Relaxed structures: Ge3Si

In Ge3Si, every Si atom was replaced by C or Sn. Each began in the structure of Ge3Si, and the atoms and the lattice relaxed within its symmetry.

Ge3Si (P3m1), relaxed in optB88-vdW (VASP):
{"group": "P3m1", "cell": {"a": 4.017, "c": 6.642}, "sites": [["Ge", "1a", 0, 0, 0.0685], ["Ge", "1c", "2/3", "1/3", 0.5576], ["Ge", "1c", "2/3", "1/3", 0.9365], ["Si", "1a", 0, 0, 0.4374]]}

Ge3Si (P3m1), relaxed in TM (VASP):
{"group": "P3m1", "cell": {"a": 3.918, "c": 6.48}, "sites": [["Ge", "1a", 0, 0, 0.0689], ["Ge", "1c", "2/3", "1/3", 0.5573], ["Ge", "1c", "2/3", "1/3", 0.9337], ["Si", "1a", 0, 0, 0.4401]]}

Ge3C (P3m1), relaxed in optB88-vdW (VASP):
{"group": "P3m1", "cell": {"a": 3.666, "c": 6.222}, "sites": [["C", "1a", 0, 0, 0.4342], ["Ge", "1a", 0, 0, 0.1063], ["Ge", "1c", "2/3", "1/3", 0.5285], ["Ge", "1c", "2/3", "1/3", 0.9309]]}

Ge3C (P3m1), relaxed in TM (VASP):
{"group": "P3m1", "cell": {"a": 3.567, "c": 6.112}, "sites": [["C", "1a", 0, 0, 0.4353], ["Ge", "1a", 0, 0, 0.1088], ["Ge", "1c", "2/3", "1/3", 0.5279], ["Ge", "1c", "2/3", "1/3", 0.928]]}
